Relaxed structures: ScInSi2O7

Biaxial strain was applied to ScInSi2O7 in the (010) plane. Positive strain is tensile. Indices refer to the conventional cell of the ordered crystal (C2). The atoms and the rest of the lattice relaxed, so that the only stress is the imposed one.

ScInSi2O7 (C2), -2% biaxial strain in the (010) plane, relaxed in PBEsol (VASP):
{"group": "C2", "cell": {"a": 6.439, "b": 8.783, "c": 4.622, "beta": 102.66}, "sites": [["In", "2a", 0, 0.3076, 0], ["O", "2b", 0, 0.0067, 0.5], ["O", "4c", 0.1015, 0.5024, 0.2798], ["O", "4c", 0.2285, 0.8419, 0.2149], ["O", "4c", 0.2401, 0.1545, 0.2094], ["Sc", "2a", 0, 0.6883, 0], ["Si", "4c", 0.2255, 0.9999, 0.4037]]}

ScInSi2O7 (C2), -1% biaxial strain in the (010) plane, relaxed in PBEsol (VASP):
{"group": "C2", "cell": {"a": 6.505, "b": 8.681, "c": 4.67, "beta": 102.66}, "sites": [["In", "2a", 0, 0.3068, 0], ["O", "2b", 0, 0.0074, 0.5], ["O", "4c", 0.1035, 0.5022, 0.2804], ["O", "4c", 0.229, 0.8413, 0.2159], ["O", "4c", 0.2412, 0.1552, 0.2108], ["Sc", "2a", 0, 0.6887, 0], ["Si", "4c", 0.2245, 0.9999, 0.4062]]}

ScInSi2O7 (C2), +1% biaxial strain in the (010) plane, relaxed in PBEsol (VASP):
{"group": "C2", "cell": {"a": 6.636, "b": 8.488, "c": 4.764, "beta": 102.66}, "sites": [["In", "2a", 0, 0.3051, 0], ["O", "2b", 0, 0.0085, 0.5], ["O", "4c", 0.1071, 0.5019, 0.2816], ["O", "4c", 0.2292, 0.8401, 0.2181], ["O", "4c", 0.243, 0.1565, 0.2138], ["Sc", "2a", 0, 0.6896, 0], ["Si", "4c", 0.2228, 0.9999, 0.4109]]}

ScInSi2O7 (C2), +2% biaxial strain in the (010) plane, relaxed in PBEsol (VASP):
{"group": "C2", "cell": {"a": 6.702, "b": 8.399, "c": 4.811, "beta": 102.66}, "sites": [["In", "2a", 0, 0.3042, 0], ["O", "2b", 0, 0.009, 0.5], ["O", "4c", 0.1086, 0.5017, 0.2822], ["O", "4c", 0.2289, 0.8395, 0.2191], ["O", "4c", 0.2436, 0.1572, 0.2153], ["Sc", "2a", 0, 0.6901, 0], ["Si", "4c", 0.222, 0.9999, 0.4131]]}

ScInSi2O7 (C2), +2% biaxial strain in the (010) plane, other dimensions held, relaxed in PBEsol (VASP):
{"group": "C2", "cell": {"a": 6.702, "b": 8.582, "c": 4.811, "beta": 102.66}, "sites": [["In", "2a", 0, 0.3066, 0], ["O", "2b", 0, 0.0076, 0.5], ["O", "4c", 0.1089, 0.5022, 0.2837], ["O", "4c", 0.2273, 0.8415, 0.2163], ["O", "4c", 0.2409, 0.1551, 0.212], ["Sc", "2a", 0, 0.6885, 0], ["Si", "4c", 0.221, 0.9999, 0.4098]]}
